Relaxed structures: HfTiO4

A uniaxial stress strained HfTiO4 along [100]. Positive strain is tensile. Indices refer to the conventional cell of the ordered crystal (P21/c). On the tetragonal axes of the simpler crystal in which Ti and Hf aren't told apart, [100] is of the type <101>. The atoms and the rest of the lattice relaxed, so that the only stress is the imposed one.

HfTiO4 (P21/c), -2% uniaxial strain along [100], relaxed in PBEsol:
{"group": "P2_1/c", "cell": {"a": 5.486, "b": 4.789, "c": 5.579, "beta": 112.39}, "sites": [["Hf", "2a", 0, 0, 0], ["O", "4e", 0.1577, 0.6754, 0.865], ["O", "4e", 0.3648, 0.1989, 0.1652], ["Ti", "2d", 0.5, 0, 0.5]]}

HfTiO4 (P21/c), -1% uniaxial strain along [100], relaxed in PBEsol:
{"group": "P2_1/c", "cell": {"a": 5.542, "b": 4.76, "c": 5.596, "beta": 112.86}, "sites": [["Hf", "2a", 0, 0, 0], ["O", "4e", 0.1601, 0.6783, 0.8642], ["O", "4e", 0.3628, 0.201, 0.1658], ["Ti", "2d", 0.5, 0, 0.5]]}

HfTiO4 (P21/c), +1% uniaxial strain along [100], relaxed in PBEsol:
{"group": "P2_1/c", "cell": {"a": 5.653, "b": 4.701, "c": 5.629, "beta": 113.79}, "sites": [["Hf", "2a", 0, 0, 0], ["O", "4e", 0.1646, 0.6843, 0.8625], ["O", "4e", 0.3589, 0.205, 0.1669], ["Ti", "2d", 0.5, 0, 0.5]]}

HfTiO4 (P21/c), +2% uniaxial strain along [100], relaxed in PBEsol:
{"group": "P2_1/c", "cell": {"a": 5.71, "b": 4.673, "c": 5.645, "beta": 114.26}, "sites": [["Hf", "2a", 0, 0, 0], ["O", "4e", 0.1666, 0.6871, 0.8618], ["O", "4e", 0.3572, 0.2069, 0.1674], ["Ti", "2d", 0.5, 0, 0.5]]}

HfTiO4 (P21/c), +2% uniaxial strain along [100], other dimensions held, relaxed in PBEsol:
{"group": "P2_1/c", "cell": {"a": 5.709, "b": 4.73, "c": 5.631, "beta": 113.74}, "sites": [["Hf", "2a", 0, 0, 0], ["O", "4e", 0.1656, 0.6842, 0.8631], ["O", "4e", 0.3579, 0.2036, 0.1664], ["Ti", "2d", 0.5, 0, 0.5]]}
